Relaxed structures: PbZnSe2

Biaxial strain was applied to a sheet of PbZnSe2 in its plane. Positive strain is tensile. Only the atoms relaxed in the strained cells.

A sheet of PbZnSe2, relaxed in PBE (VASP):
4
Lattice="4.0993 0 0 -2.0496 3.5501 0 0 0 17.9458" pbc="T T F"
Se 0 0 6.435
Zn 2.05 1.183 6.885
Pb 2.05 1.183 9.996
Se 0 0 11.524

A sheet of PbZnSe2, +1.5% biaxial strain in its plane, relaxed in PBE (VASP):
4
Lattice="4.1608 0 0 -2.0804 3.6033 0 0 0 17.9458" pbc="T T F"
Se 0 0 6.486
Zn 2.08 1.201 6.884
Pb 2.08 1.201 9.988
Se 0 0 11.482

A sheet of PbZnSe2, +3% biaxial strain in its plane, relaxed in PBE (VASP):
4
Lattice="4.2223 0 0 -2.1111 3.6566 0 0 0 17.9458" pbc="T T F"
Se 0 0 6.532
Zn 2.111 1.219 6.877
Pb 2.111 1.219 9.985
Se 0 0 11.446

A sheet of PbZnSe2, +4.5% biaxial strain in its plane, relaxed in PBE (VASP):
4
Lattice="4.2837 0 0 -2.1419 3.7098 0 0 0 17.9458" pbc="T T F"
Se 0 0 6.578
Zn 2.142 1.237 6.877
Pb 2.142 1.237 9.979
Se 0 0 11.406
